Relaxed structures from a DFT study of interstitial Zn in AlN (P63mc)

They can include metastable forms and reference structures, such as a clean host or a free molecule. Learned potentials proposed many of the starting structures, and made any amorphous part.

A periodic cell (Al32N32Zn, charge -1, net moment 1 μB), relaxed in HSE06:
65
Lattice="7.7677 2.6908 -4.9791 -1.5535 8.0724 -4.9791 7.7677 2.6908 4.9791" pbc="T T T"
N 4.63 9.869 -7.988
Al 3.076 8.98 -7.445
Al 6.084 8.966 -7.212
N 7.704 9.919 -6.999
N 4.612 6.275 -5.561
N 7.743 6.257 -5.565
N 3.036 8.948 -5.553
N 10.886 11.696 -5.555
N 9.417 8.915 -5.36
N 6.067 8.908 -5.305
Al 7.745 9.881 -5.098
Al 7.802 4.401 -4.973
Al 4.641 4.497 -4.967
Al 6.173 7.086 -4.956
Al 9.318 7.097 -4.983
Al 2.997 7.15 -4.977
Al 4.532 9.898 -4.957
Al 10.944 9.91 -4.981
Al 12.542 12.567 -4.958
Zn -0.103 7.257 -3.861
N 4.646 4.495 -3.068
N 6.197 7.088 -3.11
N 9.301 7.086 -3.126
N 12.385 7.204 -3.065
N 4.536 9.939 -3.106
N 10.936 9.928 -3.123
N 1.553 4.506 -3.042
N 7.764 4.494 -3.022
N 10.8 4.462 -3.04
N 3.109 7.173 -3.029
N 7.743 9.879 -3.042
N 13.964 9.949 -3.049
Al 6.064 8.914 -2.765
Al 9.424 8.907 -2.772
Al -0.027 3.63 -2.47
Al 3.111 3.601 -2.46
Al 6.196 3.598 -2.481
Al 4.661 6.271 -2.459
Al 7.746 6.292 -2.476
Al 10.853 6.281 -2.473
Al 3.068 8.977 -2.462
Al 12.414 8.994 -2.472
Al 1.579 6.28 -2.333
Al 9.273 3.723 -2.204
Al 7.765 9.85 -1.014
N 1.541 1.03 -0.881
N 6.082 8.893 -0.908
N 9.434 8.89 -0.924
N 3.121 3.557 -0.569
N 6.185 3.606 -0.589
N 4.692 6.274 -0.568
N 7.749 6.343 -0.579
N 10.86 6.315 -0.582
N 13.959 6.291 -0.564
N 9.302 3.75 -0.311
Al 3.029 1.74 -0.013
Al 4.634 4.497 0.019
Al 7.674 4.578 0.032
Al 10.939 4.563 0.038
Al 6.214 7.263 -0.021
Al 9.298 7.261 -0.012
N 10.929 4.546 1.884
N 7.645 4.561 1.882
Al 9.289 3.739 2.232
Al 6.163 3.618 2.524

A periodic cell (Al32N32Zn, charge -2), relaxed in HSE06:
65
Lattice="7.7677 2.6908 -4.9791 -1.5535 8.0724 -4.9791 7.7677 2.6908 4.9791" pbc="T T T"
Zn 6.656 10.532 -8.348
N 4.71 9.801 -7.968
Al 3.143 8.948 -7.427
Al 6.219 8.631 -7.321
N 9.304 8.994 -5.592
N 10.909 11.715 -5.551
N 7.78 6.231 -5.532
N 4.62 6.289 -5.519
N 6.206 8.902 -5.481
N 3.115 8.98 -5.532
Al 7.748 9.948 -5.081
Al 3.077 7.195 -4.955
Al 9.303 7.177 -4.984
Al 4.656 9.881 -4.986
Al 10.88 9.909 -5.002
Al 12.554 12.641 -4.97
Al 7.824 4.323 -4.889
Al 4.636 4.508 -4.94
Al 6.222 7.095 -4.933
N -0.048 6.137 -3.527
N 3.044 7.179 -3.056
N 6.147 7.218 -3.088
N 9.303 7.239 -3.086
N 12.373 7.16 -3.07
N 4.601 9.909 -3.113
N 7.752 9.894 -3.145
N 10.871 9.882 -3.103
N 1.667 4.341 -2.991
N 4.692 4.498 -3.036
N 10.868 4.562 -3.035
N 13.869 9.623 -2.995
N 7.708 4.779 -2.941
Al 6.157 9.01 -2.605
Al 9.312 9.02 -2.551
Al 1.49 6.187 -2.519
Al 4.642 6.306 -2.452
Al 10.838 6.34 -2.454
Al 3.078 8.995 -2.462
Al 0.022 3.547 -2.441
Al 3.192 3.551 -2.414
Al 6.267 3.664 -2.42
Al 7.715 6.481 -2.402
Al 12.324 8.892 -2.43
Al 9.311 3.92 -2.208
N 1.671 0.945 -0.753
N 6.138 8.911 -0.783
N 9.373 8.996 -0.69
N 4.669 6.307 -0.563
N 10.839 6.35 -0.559
N 13.906 6.344 -0.619
N 3.133 3.605 -0.534
N 6.223 3.62 -0.539
N 7.754 6.359 -0.518
N 9.36 3.769 -0.351
Al 7.724 9.815 -0.218
Al 3.101 1.803 0.022
Al 4.656 4.525 0.036
Al 7.738 4.581 0.07
Al 10.964 4.587 0.074
Al 6.249 7.27 0.105
Al 9.261 7.272 0.114
N 7.741 4.475 1.929
N 10.993 4.501 1.924
Al 9.366 3.634 2.385
Al 6.175 3.615 2.499

A periodic cell (Al32N32Zn, charge -4), relaxed in HSE06:
65
Lattice="7.7677 2.6908 -4.9791 -1.5535 8.0724 -4.9791 7.7677 2.6908 4.9791" pbc="T T T"
N 8.019 9.914 -8.008
Zn 4.725 9.728 -7.927
Al 2.809 8.898 -7.293
Al 6.618 8.892 -7.264
N 10.749 11.75 -5.792
N 4.701 6.371 -5.623
N 7.882 6.24 -5.498
N 9.438 9.017 -5.527
N 2.946 8.943 -5.385
N 6.437 8.932 -5.373
Al 4.685 9.841 -5.322
Al 12.439 12.474 -5.184
Al 6.296 7.142 -4.982
Al 3.109 7.155 -4.981
Al 7.732 4.443 -4.936
Al -0.02 7.198 -4.921
Al 9.377 7.233 -4.937
Al 7.908 9.929 -4.921
Al 11.014 10.045 -4.868
N 12.446 10.855 -4.062
N 4.68 4.611 -3.153
N 4.64 9.934 -3.22
N 10.803 4.614 -3.071
N 3.197 7.215 -3.109
N 6.251 7.187 -3.102
N 12.401 7.336 -3.102
N 7.774 9.919 -3.076
N 1.692 4.497 -3.014
N 7.8 4.602 -3.048
N 9.297 7.21 -3.046
N 10.605 9.827 -2.904
N 14.331 9.832 -2.928
Al 3.075 9.044 -2.656
Al 6.199 9.023 -2.659
Al 12.461 9.377 -2.624
Al 3.245 3.581 -2.497
Al 9.306 3.62 -2.463
Al 6.221 3.748 -2.488
Al 4.707 6.346 -2.494
Al 10.887 6.399 -2.476
Al 0.198 3.519 -2.401
Al 1.741 6.305 -2.431
Al 7.771 6.343 -2.429
Al 9.187 8.935 -2.368
N 6.355 9.045 -0.819
N 4.694 6.253 -0.665
N 13.977 6.349 -0.737
N 1.532 0.915 -0.555
N 3.144 3.614 -0.589
N 9.321 3.637 -0.579
N 6.229 3.688 -0.566
N 10.875 6.356 -0.578
N 7.77 6.339 -0.542
N 9.29 8.953 -0.492
Al 12.47 7.24 -0.075
Al 7.771 4.546 0.012
Al 10.893 4.544 -0.02
Al 4.676 4.553 0.004
Al 3.034 1.858 0.06
Al 9.314 7.193 0.081
Al 6.133 7.356 0.11
N 7.783 4.486 1.889
N 10.717 4.509 1.894
Al 6.174 3.663 2.376
Al 9.251 3.578 2.525

A periodic cell (Al32N32Zn, charge -3, net moment 1 μB), relaxed in HSE06:
65
Lattice="7.7677 2.6908 -4.9791 -1.5535 8.0724 -4.9791 7.7677 2.6908 4.9791" pbc="T T T"
N 7.958 9.868 -8.017
Zn 4.9 9.969 -7.965
Al 6.594 8.819 -7.204
N 10.726 11.75 -5.824
N 4.704 6.328 -5.584
N 3.065 8.958 -5.56
N 7.86 6.241 -5.511
N 9.433 9.013 -5.539
N 6.432 8.9 -5.337
Al 4.743 9.889 -5.277
Al 12.379 12.519 -5.248
Al 4.691 4.52 -5.012
Al 3.122 7.176 -5.013
Al 7.748 4.443 -4.937
Al 6.288 7.114 -4.928
Al -0.024 7.191 -4.94
Al 9.367 7.219 -4.947
Al 7.908 9.917 -4.919
Al 10.998 10.05 -4.866
N 12.3 11.09 -3.967
N 4.657 9.925 -3.221
N 10.809 4.572 -3.136
N 4.62 4.677 -3.111
N 3.16 7.245 -3.136
N 6.237 7.184 -3.061
N 9.294 7.18 -3.054
N 12.405 7.264 -3.081
N 7.806 9.908 -3.065
N 1.655 4.482 -3.017
N 7.791 4.612 -3.04
N 10.691 9.693 -2.93
N 14.215 9.784 -2.931
Al 3.071 9.052 -2.668
Al 6.218 9.02 -2.642
Al 3.226 3.574 -2.503
Al 9.292 3.597 -2.483
Al 10.87 6.344 -2.486
Al 4.662 6.405 -2.46
Al 12.453 9.132 -2.527
Al 10.787 11.509 -2.524
Al 0.152 3.517 -2.413
Al 6.162 3.917 -2.403
Al 1.717 6.302 -2.448
Al 7.77 6.352 -2.401
Al 9.214 8.903 -2.377
N 6.302 9.046 -0.787
N 13.978 6.352 -0.735
N 1.558 0.911 -0.567
N 3.147 3.616 -0.602
N 9.306 3.626 -0.59
N 4.668 6.311 -0.603
N 10.863 6.345 -0.582
N 6.218 3.74 -0.513
N 7.745 6.367 -0.517
N 9.298 8.967 -0.504
Al 3.102 1.831 -0.019
Al 10.873 4.538 -0.049
Al 4.649 4.572 0.027
Al 7.784 4.575 0.026
Al 9.306 7.202 0.075
Al 6.049 7.405 0.172
N 7.83 4.476 1.9
N 10.843 4.468 1.864
Al 6.21 3.644 2.373
Al 9.328 3.579 2.516

A periodic cell (Al32N32Zn, charge +2), relaxed in DD-RSH-CAM:
65
Lattice="7.7677 2.6908 -4.9791 -1.5535 8.0724 -4.9791 7.7677 2.6908 4.9791" pbc="T T T"
N 4.689 9.93 -8.094
N 7.737 9.916 -8.093
Al 3.126 8.963 -7.467
Al 6.2 8.962 -7.444
N 7.763 6.373 -5.702
N 4.688 6.256 -5.567
N 3.1 8.954 -5.573
N 6.203 8.966 -5.563
N 9.312 8.955 -5.585
N 10.831 11.613 -5.594
Al 12.348 12.457 -5.075
Al 4.688 4.473 -4.96
Al 3.138 7.156 -4.992
Al 6.22 7.162 -4.979
Al 9.307 7.161 -4.989
Al 7.77 9.814 -4.954
Al 10.858 9.836 -4.985
Al 4.645 9.819 -4.949
Zn 7.776 3.178 -4.095
N 1.589 4.525 -3.117
N 4.664 4.473 -3.056
N 10.869 4.467 -3.064
N 6.229 7.144 -3.078
N 9.306 7.138 -3.086
N 3.11 7.163 -3.1
N 12.389 7.179 -3.064
N 4.655 9.808 -3.066
N 7.78 9.803 -3.071
N 10.881 9.869 -3.09
N 13.934 9.905 -3.113
N 7.767 4.439 -2.69
Al 3.102 3.594 -2.479
Al 1.57 6.294 -2.502
Al 4.659 6.27 -2.496
Al 10.86 6.262 -2.48
Al 3.092 8.93 -2.51
Al 6.22 8.929 -2.501
Al 9.355 8.926 -2.52
Al 12.422 8.966 -2.482
Al 7.767 6.263 -2.441
Al 6.127 3.62 -2.29
Al 9.404 3.614 -2.288
Al 0.001 1.915 -0.981
N 1.522 0.855 -0.638
N 3.081 3.565 -0.586
N 14.021 6.24 -0.635
N 4.647 6.264 -0.598
N 10.91 6.252 -0.584
N 9.386 8.928 -0.632
N 6.216 8.967 -0.599
N 7.773 6.296 -0.508
N 6.167 3.566 -0.427
N 9.348 3.564 -0.426
Al 7.86 9.756 -0.1
Al 3.09 1.779 0.009
Al 4.598 4.492 0.034
Al 7.759 4.486 -0.009
Al 10.907 4.488 0.041
Al 6.183 7.171 -0.015
Al 9.371 7.161 -0.016
N 10.911 4.491 1.918
N 7.767 4.501 2.038
Al 7.765 6.444 2.338
Al 6.122 3.516 2.375
Al 9.415 3.51 2.374

A periodic cell (Al32N32Zn, charge +1, net moment 1 μB), relaxed in DD-RSH-CAM:
65
Lattice="7.7677 2.6908 -4.9791 -1.5535 8.0724 -4.9791 7.7677 2.6908 4.9791" pbc="T T T"
N 4.689 9.938 -8.064
N 7.753 9.928 -8.064
Al 3.129 8.967 -7.47
Al 6.211 8.962 -7.446
N 7.758 6.307 -5.701
N 4.666 6.265 -5.572
N 3.117 8.949 -5.579
N 6.219 8.949 -5.568
N 9.326 8.935 -5.584
N 10.874 11.627 -5.589
Al 12.405 12.54 -5.087
Al 6.228 7.131 -4.993
Al 9.291 7.13 -4.999
Al 3.119 7.16 -4.993
Al 4.654 9.795 -4.954
Al 7.786 9.787 -4.952
Al 10.865 9.847 -4.99
Zn 7.789 3.287 -3.897
N 1.577 4.517 -3.105
N 4.664 4.477 -3.071
N 10.88 4.47 -3.071
N 6.232 7.128 -3.091
N 9.292 7.134 -3.09
N 3.106 7.163 -3.098
N 12.349 7.207 -3.097
N 4.663 9.79 -3.094
N 7.782 9.787 -3.09
N 10.87 9.874 -3.094
N 13.932 9.902 -3.103
Al 3.097 3.596 -2.489
Al 1.566 6.285 -2.499
Al 4.659 6.273 -2.506
Al 10.851 6.27 -2.487
Al 3.114 8.936 -2.505
Al 6.223 8.923 -2.513
Al 9.344 8.929 -2.509
Al 12.41 8.975 -2.485
N 7.776 4.438 -2.384
Al 7.764 6.281 -2.397
Al 6.079 3.606 -2.237
Al 9.468 3.6 -2.226
Al -0.008 1.786 -0.91
N 1.654 0.852 -0.781
N 13.871 6.237 -0.794
N 3.082 3.567 -0.599
N 4.65 6.269 -0.61
N 10.87 6.265 -0.593
N 9.356 8.945 -0.617
N 6.217 8.954 -0.623
N 7.763 6.332 -0.478
N 6.129 3.548 -0.386
N 9.404 3.541 -0.379
Al 7.765 4.48 -0.124
Al 7.813 9.833 -0.113
Al 3.103 1.773 -0.026
Al 4.573 4.506 0.03
Al 10.948 4.504 0.036
Al 6.178 7.187 -0.005
Al 9.349 7.182 0
Al 12.436 7.163 -0.023
N 10.946 4.516 1.888
N 7.765 4.481 2.016
Al 6.101 3.528 2.295
Al 9.431 3.523 2.303
Al 7.758 6.384 2.347

A periodic cell (Al32N32Zn), relaxed in DD-RSH-CAM:
65
Lattice="7.7677 2.6908 -4.9791 -1.5535 8.0724 -4.9791 7.7677 2.6908 4.9791" pbc="T T T"
N 4.678 9.926 -8.025
N 7.775 9.92 -8.027
Al 3.121 8.964 -7.468
Al 6.217 8.962 -7.445
N 7.755 6.266 -5.706
N 4.651 6.271 -5.572
N 3.122 8.942 -5.579
N 6.229 8.933 -5.569
N 9.342 8.918 -5.579
N 10.911 11.641 -5.584
Al 12.455 12.623 -5.073
Al 6.236 7.108 -5.001
Al 9.28 7.108 -5.004
Al 3.102 7.162 -4.99
Al 4.659 9.777 -4.963
Al 7.799 9.768 -4.958
Al 10.871 9.86 -4.99
Zn 7.785 3.38 -3.787
N 1.571 4.507 -3.097
N 4.668 4.476 -3.079
N 10.886 4.468 -3.074
N 6.238 7.115 -3.094
N 9.281 7.126 -3.089
N 3.107 7.163 -3.091
N 12.321 7.228 -3.124
N 4.675 9.777 -3.117
N 7.778 9.772 -3.11
N 10.858 9.873 -3.093
N 13.931 9.898 -3.095
Al 3.094 3.594 -2.5
Al 1.57 6.272 -2.492
Al 4.663 6.272 -2.512
Al 10.849 6.274 -2.492
Al 3.135 8.945 -2.497
Al 6.226 8.921 -2.516
Al 9.327 8.933 -2.495
Al 12.402 8.979 -2.487
Al 7.762 6.279 -2.368
Al 6.055 3.589 -2.208
Al 9.499 3.583 -2.196
N 7.781 4.434 -2.201
N 1.734 0.853 -0.898
N 13.786 6.238 -0.911
Al -0.01 1.686 -0.823
N 3.079 3.566 -0.609
N 4.653 6.277 -0.617
N 10.845 6.278 -0.601
N 6.217 8.96 -0.632
N 9.329 8.964 -0.601
N 7.754 6.363 -0.458
N 6.098 3.534 -0.358
N 9.447 3.523 -0.352
Al 7.771 4.479 -0.172
Al 3.102 1.764 -0.051
Al 12.433 7.159 -0.053
Al 7.769 9.914 -0.101
Al 4.555 4.515 0.021
Al 10.98 4.516 0.025
Al 6.176 7.207 0.003
Al 9.331 7.202 0.01
N 10.97 4.534 1.86
N 7.764 4.468 1.956
Al 6.097 3.541 2.229
Al 9.433 3.536 2.239
Al 7.754 6.336 2.352

A periodic cell (Al32N32Zn, charge -1, net moment 1 μB), relaxed in DD-RSH-CAM:
65
Lattice="7.7677 2.6908 -4.9791 -1.5535 8.0724 -4.9791 7.7677 2.6908 4.9791" pbc="T T T"
N 4.63 9.866 -7.984
Al 3.074 8.979 -7.447
Al 6.085 8.963 -7.208
N 7.705 9.919 -6.999
N 4.614 6.276 -5.562
N 7.742 6.257 -5.562
N 3.038 8.95 -5.553
N 10.887 11.697 -5.553
N 9.417 8.914 -5.367
N 6.066 8.909 -5.309
Al 7.744 9.882 -5.105
Al 7.8 4.399 -4.973
Al 4.64 4.499 -4.968
Al 6.171 7.088 -4.954
Al 9.318 7.098 -4.982
Al 2.996 7.151 -4.98
Al 4.533 9.896 -4.951
Al 10.942 9.909 -4.98
Al 12.543 12.571 -4.959
Zn -0.107 7.263 -3.865
N 4.651 4.491 -3.068
N 6.197 7.089 -3.111
N 9.302 7.087 -3.129
N 12.384 7.203 -3.067
N 4.535 9.936 -3.103
N 10.935 9.927 -3.126
N 1.553 4.505 -3.041
N 7.767 4.495 -3.017
N 10.801 4.464 -3.039
N 3.111 7.172 -3.027
N 7.742 9.88 -3.032
N 13.963 9.946 -3.047
Al 6.061 8.912 -2.759
Al 9.427 8.906 -2.77
Al -0.027 3.632 -2.468
Al 3.112 3.6 -2.463
Al 6.2 3.595 -2.479
Al 4.663 6.269 -2.462
Al 7.747 6.294 -2.477
Al 10.852 6.283 -2.474
Al 3.066 8.975 -2.459
Al 12.411 8.993 -2.473
Al 1.58 6.28 -2.331
Al 9.277 3.723 -2.199
Al 7.765 9.849 -1.014
N 1.542 1.029 -0.882
N 6.082 8.892 -0.908
N 9.433 8.891 -0.929
N 3.121 3.56 -0.572
N 6.187 3.605 -0.587
N 4.689 6.274 -0.571
N 7.749 6.34 -0.579
N 10.861 6.313 -0.583
N 13.957 6.293 -0.569
N 9.301 3.753 -0.315
Al 3.03 1.743 -0.016
Al 4.635 4.497 0.018
Al 7.675 4.578 0.038
Al 10.936 4.563 0.039
Al 6.213 7.261 -0.024
Al 9.297 7.262 -0.015
N 10.928 4.546 1.882
N 7.647 4.563 1.885
Al 9.29 3.743 2.238
Al 6.161 3.618 2.519

A periodic cell (Al32N32Zn, charge -2), relaxed in DD-RSH-CAM:
65
Lattice="7.7677 2.6908 -4.9791 -1.5535 8.0724 -4.9791 7.7677 2.6908 4.9791" pbc="T T T"
Zn 6.662 10.538 -8.341
N 4.713 9.804 -7.967
Al 3.143 8.951 -7.427
Al 6.218 8.627 -7.326
N 9.305 8.992 -5.591
N 7.778 6.232 -5.532
N 4.62 6.29 -5.521
N 6.207 8.902 -5.487
N 3.116 8.98 -5.532
N 10.909 11.716 -5.549
Al 7.751 9.949 -5.082
Al 3.076 7.195 -4.957
Al 9.302 7.176 -4.982
Al 4.656 9.88 -4.984
Al 10.879 9.909 -5
Al 12.556 12.645 -4.973
Al 7.821 4.32 -4.899
Al 4.634 4.511 -4.943
Al 6.221 7.098 -4.933
N -0.051 6.143 -3.526
N 3.044 7.18 -3.059
N 6.15 7.213 -3.088
N 9.302 7.236 -3.085
N 12.374 7.166 -3.072
N 4.604 9.906 -3.112
N 7.752 9.893 -3.145
N 10.869 9.882 -3.101
N 1.663 4.343 -2.993
N 4.688 4.5 -3.038
N 10.875 4.572 -3.035
N 13.87 9.625 -2.998
N 7.712 4.76 -2.938
Al 6.159 9.004 -2.602
Al 1.486 6.189 -2.521
Al 4.641 6.307 -2.453
Al 10.843 6.345 -2.454
Al 3.078 8.996 -2.461
Al 9.312 9.017 -2.549
Al 0.021 3.546 -2.44
Al 3.186 3.554 -2.417
Al 6.256 3.667 -2.414
Al 7.715 6.466 -2.407
Al 12.328 8.896 -2.433
Al 9.328 3.926 -2.196
N 1.675 0.944 -0.753
N 6.138 8.908 -0.782
N 9.371 8.993 -0.689
N 4.666 6.306 -0.565
N 10.84 6.349 -0.559
N 13.9 6.345 -0.625
N 3.132 3.606 -0.537
N 6.221 3.621 -0.535
N 7.754 6.355 -0.52
N 9.361 3.775 -0.343
Al 7.723 9.81 -0.218
Al 3.103 1.804 0.02
Al 4.652 4.526 0.035
Al 7.739 4.58 0.076
Al 10.964 4.588 0.079
Al 6.25 7.267 0.101
Al 9.26 7.269 0.112
N 7.741 4.476 1.932
N 10.994 4.504 1.926
Al 9.368 3.633 2.387
Al 6.173 3.615 2.496

A periodic cell (Al32N32Zn, charge -3, net moment 1 μB), relaxed in DD-RSH-CAM:
65
Lattice="7.7677 2.6908 -4.9791 -1.5535 8.0724 -4.9791 7.7677 2.6908 4.9791" pbc="T T T"
N 7.96 9.865 -8.017
Zn 4.909 9.976 -7.974
Al 6.6 8.816 -7.197
N 10.722 11.749 -5.828
N 4.705 6.327 -5.58
N 3.065 8.956 -5.561
N 7.858 6.241 -5.513
N 9.43 9.011 -5.539
N 6.435 8.898 -5.333
Al 4.743 9.888 -5.267
Al 12.377 12.51 -5.263
Al 4.691 4.519 -5.009
Al 3.122 7.176 -5.009
Al 7.748 4.444 -4.939
Al 6.288 7.115 -4.924
Al -0.021 7.191 -4.942
Al 9.366 7.217 -4.948
Al 7.908 9.915 -4.916
Al 11.001 10.05 -4.867
N 12.291 11.096 -3.978
N 4.658 9.923 -3.213
N 10.808 4.571 -3.137
N 4.617 4.683 -3.108
N 3.16 7.246 -3.135
N 6.237 7.183 -3.058
N 9.294 7.183 -3.054
N 12.405 7.262 -3.083
N 7.809 9.908 -3.063
N 1.653 4.48 -3.018
N 7.789 4.615 -3.038
N 10.695 9.694 -2.93
N 14.21 9.786 -2.931
Al 3.067 9.051 -2.667
Al 6.225 9.019 -2.638
Al 3.224 3.574 -2.502
Al 9.291 3.596 -2.482
Al 10.869 6.343 -2.488
Al 4.66 6.408 -2.46
Al 12.452 9.129 -2.522
Al 10.787 11.505 -2.526
Al 0.146 3.518 -2.416
Al 6.157 3.929 -2.401
Al 1.718 6.303 -2.449
Al 7.774 6.354 -2.401
Al 9.221 8.906 -2.38
N 6.305 9.045 -0.786
N 13.976 6.351 -0.735
N 1.559 0.911 -0.568
N 3.147 3.615 -0.6
N 9.307 3.625 -0.589
N 4.668 6.311 -0.603
N 10.864 6.344 -0.583
N 6.219 3.741 -0.514
N 7.75 6.365 -0.518
N 9.3 8.967 -0.507
Al 10.872 4.538 -0.051
Al 3.102 1.83 -0.02
Al 4.65 4.572 0.027
Al 7.784 4.574 0.027
Al 9.307 7.203 0.073
Al 6.042 7.41 0.174
N 7.828 4.476 1.9
N 10.842 4.466 1.863
Al 6.21 3.645 2.376
Al 9.327 3.58 2.514

A periodic cell (Al32N32Zn, charge -4), relaxed in DD-RSH-CAM:
65
Lattice="7.7677 2.6908 -4.9791 -1.5535 8.0724 -4.9791 7.7677 2.6908 4.9791" pbc="T T T"
N 8.021 9.91 -8.008
Zn 4.726 9.728 -7.934
Al 2.803 8.898 -7.287
Al 6.624 8.889 -7.258
N 10.748 11.749 -5.792
N 4.7 6.372 -5.62
N 7.88 6.241 -5.501
N 9.436 9.015 -5.528
N 2.943 8.941 -5.381
N 6.439 8.93 -5.37
Al 4.685 9.841 -5.311
Al 12.439 12.466 -5.196
Al 6.295 7.143 -4.978
Al 3.109 7.156 -4.976
Al 7.733 4.445 -4.937
Al -0.017 7.198 -4.924
Al 9.375 7.232 -4.938
Al 7.907 9.927 -4.917
Al 11.017 10.046 -4.87
N 12.446 10.852 -4.074
N 4.677 4.614 -3.151
N 4.642 9.931 -3.211
N 10.802 4.611 -3.07
N 3.196 7.216 -3.106
N 6.251 7.187 -3.1
N 12.4 7.332 -3.107
N 7.776 9.92 -3.073
N 1.69 4.496 -3.016
N 7.8 4.607 -3.048
N 9.298 7.213 -3.047
N 10.607 9.832 -2.905
N 14.329 9.835 -2.928
Al 3.073 9.043 -2.653
Al 6.206 9.022 -2.655
Al 12.46 9.383 -2.624
Al 3.242 3.579 -2.496
Al 9.304 3.616 -2.462
Al 6.22 3.758 -2.488
Al 4.705 6.346 -2.495
Al 10.885 6.397 -2.477
Al 0.192 3.522 -2.404
Al 1.743 6.305 -2.432
Al 7.774 6.346 -2.429
Al 9.194 8.938 -2.371
N 6.358 9.044 -0.818
N 4.694 6.249 -0.668
N 13.977 6.352 -0.739
N 1.532 0.915 -0.557
N 3.142 3.612 -0.588
N 9.321 3.635 -0.578
N 6.23 3.687 -0.568
N 10.876 6.355 -0.579
N 7.774 6.338 -0.543
N 9.292 8.954 -0.495
Al 12.47 7.239 -0.074
Al 7.772 4.546 0.011
Al 10.892 4.543 -0.021
Al 4.676 4.551 0.001
Al 3.034 1.857 0.063
Al 9.316 7.195 0.079
Al 6.129 7.357 0.11
N 7.782 4.487 1.888
N 10.715 4.507 1.894
Al 6.174 3.666 2.378
Al 9.249 3.58 2.522
